Relaxed structures: Sr2IrNiO6

In Sr2IrNiO6, every Ni atom was replaced by V, Co or Pd. Each began in the structure of Sr2IrNiO6, and the atoms and the lattice relaxed within its symmetry.

Sr2IrNiO6 (I4/m), spin-polarized, relaxed in PBE (GPAW):
{"group": "I4/m", "cell": {"a": 5.554, "c": 8.031}, "sites": [["Ir", "2b", 0, 0, 0.5], ["Ni", "2a", 0, 0, 0], ["O", "4e", 0, 0, 0.2561], ["O", "8h", 0.202, 0.2876, 0.5], ["Sr", "4d", 0, 0.5, 0.25]]}

Sr2IrPdO6 (I4/m), held on the lattice of Sr2IrNiO6, spin-polarized, relaxed in PBE (GPAW):
{"group": "I4/m", "cell": {"a": 5.554, "c": 8.031}, "sites": [["Ir", "2b", 0, 0, 0.5], ["O", "4e", 0, 0, 0.2587], ["O", "8h", 0.1806, 0.3067, 0.5], ["Pd", "2a", 0, 0, 0], ["Sr", "4d", 0, 0.5, 0.25]]}
